Relaxed structures: TaTi3V6W2

The Ti and Ta atoms of TaTi3V6W2 were arranged in different patterns on the sites that they share. All patterns used one cell of 24 atoms with 8 of these sites, and the atoms and the lattice relaxed.

TaTi3V6W2 (R-3m), R-3m order with 50% unlike pairs, relaxed in PBEsol:
{"group": "R-3m", "cell": {"a": 5.02, "c": 49.5}, "sites": [["Ta", "6c", 0, 0, 0.0939], ["Ti", "6c", 0, 0, 0.1562], ["Ti", "6c", 0, 0, 0.3438], ["Ti", "6c", 0, 0, 0.4063], ["V", "18h", 0.0002, 0.5001, 0.3749], ["V", "18h", 0.0002, 0.5001, 0.1251], ["W", "3a", 0, 0, 0], ["W", "3b", 0, 0, 0.5], ["W", "6c", 0, 0, 0.25]]}

TaTi3V6W2 (R-3m), R-3m order with 38% unlike pairs, relaxed in r2SCAN:
{"group": "R-3m", "cell": {"a": 5.075, "c": 49.523}, "sites": [["Ta", "6c", 0, 0, 0.4689], ["Ti", "6c", 0, 0, 0.0312], ["Ti", "6c", 0, 0, 0.2187], ["Ti", "6c", 0, 0, 0.2814], ["V", "9d", 0, 0.5, 0.5], ["V", "9e", 0, 0.5, 0], ["V", "18h", 0.0008, 0.5004, 0.7497], ["W", "6c", 0, 0, 0.1248], ["W", "6c", 0, 0, 0.375]]}

TaTi3V6W2 (R-3m), R-3m order with 38% unlike pairs, relaxed in PBEsol:
{"group": "R-3m", "cell": {"a": 5.022, "c": 49.493}, "sites": [["Ta", "6c", 0, 0, 0.4689], ["Ti", "6c", 0, 0, 0.0311], ["Ti", "6c", 0, 0, 0.2187], ["Ti", "6c", 0, 0, 0.2814], ["V", "9d", 0, 0.5, 0.5], ["V", "9e", 0, 0.5, 0], ["V", "18h", 0.0008, 0.5004, 0.7497], ["W", "6c", 0, 0, 0.1249], ["W", "6c", 0, 0, 0.375]]}

TaTi3V6W2 (R-3m), R-3m order with 12% unlike pairs, relaxed in r2SCAN:
{"group": "R-3m", "cell": {"a": 5.08, "c": 49.452}, "sites": [["Ta", "6c", 0, 0, 0.1561], ["Ti", "6c", 0, 0, 0.0938], ["Ti", "6c", 0, 0, 0.3437], ["Ti", "6c", 0, 0, 0.4062], ["V", "18h", 0.0003, 0.5002, 0.1246], ["V", "18h", 0.0008, 0.5004, 0.3748], ["W", "3a", 0, 0, 0], ["W", "3b", 0, 0, 0.5], ["W", "6c", 0, 0, 0.2502]]}

TaTi3V6W2 (R-3m), R-3m order with 12% unlike pairs, relaxed in PBEsol:
{"group": "R-3m", "cell": {"a": 5.027, "c": 49.428}, "sites": [["Ta", "6c", 0, 0, 0.1561], ["Ti", "6c", 0, 0, 0.0938], ["Ti", "6c", 0, 0, 0.3437], ["Ti", "6c", 0, 0, 0.4062], ["V", "18h", 0.0005, 0.5002, 0.1246], ["V", "18h", 0.0006, 0.5003, 0.3748], ["W", "3a", 0, 0, 0], ["W", "3b", 0, 0, 0.5], ["W", "6c", 0, 0, 0.2501]]}
